Relaxed structures: InAlN2

A uniaxial stress strained InAlN2 along [0001]. Positive strain is tensile. Indices refer to the conventional cell of the ordered crystal (P3m1). The atoms and the rest of the lattice relaxed, so that the only stress is the imposed one.

InAlN2 (P3m1), +1% uniaxial strain along [0001], relaxed in PBE (VASP):
{"group": "P3m1", "cell": {"a": 3.329, "c": 5.555}, "sites": [["Al", "1a", 0, 0, 0.0056], ["In", "1b", "1/3", "2/3", 0.5055], ["N", "1a", 0, 0, 0.3445], ["N", "1b", "1/3", "2/3", 0.9043]]}

InAlN2 (P3m1), +2% uniaxial strain along [0001], relaxed in PBE (VASP):
{"group": "P3m1", "cell": {"a": 3.321, "c": 5.61}, "sites": [["Al", "1a", 0, 0, 0.0064], ["In", "1b", "1/3", "2/3", 0.5064], ["N", "1a", 0, 0, 0.3435], ["N", "1b", "1/3", "2/3", 0.9037]]}

InAlN2 (P3m1), +3% uniaxial strain along [0001], relaxed in PBE (VASP):
{"group": "P3m1", "cell": {"a": 3.315, "c": 5.665}, "sites": [["Al", "1a", 0, 0, 0.0071], ["In", "1b", "1/3", "2/3", 0.5071], ["N", "1a", 0, 0, 0.3426], ["N", "1b", "1/3", "2/3", 0.9032]]}

InAlN2 (P3m1), +3% uniaxial strain along [0001], other dimensions held, relaxed in PBE (VASP):
{"group": "P3m1", "cell": {"a": 3.336, "c": 5.665}, "sites": [["Al", "1a", 0, 0, 0.007], ["In", "1b", "1/3", "2/3", 0.5061], ["N", "1a", 0, 0, 0.3434], ["N", "1b", "1/3", "2/3", 0.9035]]}
